Relaxed structures: Sr4Zn

In Sr4Zn, a fraction x of the Zn atoms was replaced by Ag. Every composition used one cell of 10 atoms with 2 of these sites, and the atoms and the lattice relaxed.

Sr4Zn (I4/mmm), relaxed in r2SCAN+rVV10 (our DFT code):
{"group": "I4/mmm", "cell": {"a": 4.014, "c": 27.193}, "sites": [["Sr", "4e", 0, 0, 0.1896], ["Sr", "4e", 0, 0, 0.4322], ["Zn", "2a", 0, 0, 0]]}

Sr4Zn (I4/mmm), relaxed in HSE06 (our DFT code):
{"group": "I4/mmm", "cell": {"a": 4.104, "c": 27.154}, "sites": [["Sr", "4e", 0, 0, 0.1901], ["Sr", "4e", 0, 0, 0.4307], ["Zn", "2a", 0, 0, 0]]}

Sr4Zn (started in I4/mmm), relaxed in WC (SIESTA):
{"group": "Fmmm", "cell": {"a": 5.435, "b": 5.438, "c": 25.933}, "sites": [["Sr", "8i", 0, 0, 0.1889], ["Sr", "8i", 0, 0, 0.4317], ["Zn", "4a", 0, 0, 0]]}

Sr8ZnAg (Cmmm), relaxed in PBEsol (our DFT code):
{"group": "Cmmm", "cell": {"a": 5.632, "b": 26.334, "c": 5.637}, "sites": [["Ag", "2a", 0, 0, 0], ["Sr", "4i", 0, 0.19, 0], ["Sr", "4i", 0, 0.4308, 0], ["Sr", "4j", 0, 0.0692, 0.5], ["Sr", "4j", 0, 0.3101, 0.5], ["Zn", "2c", 0, 0.5, 0.5]]}

Sr8ZnAg (Cmmm), relaxed in r2SCAN+rVV10 (our DFT code):
{"group": "Cmmm", "cell": {"a": 5.677, "b": 27.186, "c": 5.684}, "sites": [["Ag", "2a", 0, 0, 0], ["Sr", "4i", 0, 0.1898, 0], ["Sr", "4i", 0, 0.432, 0], ["Sr", "4j", 0, 0.068, 0.5], ["Sr", "4j", 0, 0.3106, 0.5], ["Zn", "2c", 0, 0.5, 0.5]]}

Sr8ZnAg (Cmmm), relaxed in HSE06 (our DFT code):
{"group": "Cmmm", "cell": {"a": 5.81, "b": 27.211, "c": 5.816}, "sites": [["Ag", "2a", 0, 0, 0], ["Sr", "4i", 0, 0.1905, 0], ["Sr", "4i", 0, 0.4303, 0], ["Sr", "4j", 0, 0.0697, 0.5], ["Sr", "4j", 0, 0.3098, 0.5], ["Zn", "2c", 0, 0.5, 0.5]]}

Sr8ZnAg (Cmmm), relaxed in WC (SIESTA):
{"group": "Cmmm", "cell": {"a": 5.492, "b": 25.8, "c": 5.496}, "sites": [["Ag", "2a", 0, 0, 0], ["Sr", "4i", 0, 0.1892, 0], ["Sr", "4i", 0, 0.4305, 0], ["Sr", "4j", 0, 0.0695, 0.5], ["Sr", "4j", 0, 0.3103, 0.5], ["Zn", "2c", 0, 0.5, 0.5]]}

Sr4Ag (Fmmm), relaxed in r2SCAN (our DFT code):
{"group": "Fmmm", "cell": {"a": 5.71, "b": 5.713, "c": 27.439}, "sites": [["Ag", "4a", 0, 0, 0], ["Sr", "8i", 0, 0, 0.1898], ["Sr", "8i", 0, 0, 0.4317]]}

Sr4Ag (Fmmm), relaxed in PBEsol (our DFT code):
{"group": "Fmmm", "cell": {"a": 5.645, "b": 5.646, "c": 26.171}, "sites": [["Ag", "4a", 0, 0, 0], ["Sr", "8i", 0, 0, 0.1901], ["Sr", "8i", 0, 0, 0.4305]]}

Sr4Ag (Fmmm), relaxed in r2SCAN+rVV10 (our DFT code):
{"group": "Fmmm", "cell": {"a": 5.665, "b": 5.669, "c": 27.288}, "sites": [["Ag", "4a", 0, 0, 0], ["Sr", "8i", 0, 0, 0.1897], ["Sr", "8i", 0, 0, 0.4317]]}

Sr4Ag (Fmmm), relaxed in WC (SIESTA):
{"group": "Fmmm", "cell": {"a": 5.515, "b": 5.522, "c": 25.843}, "sites": [["Ag", "4a", 0, 0, 0], ["Sr", "8i", 0, 0, 0.19], ["Sr", "8i", 0, 0, 0.4299]]}
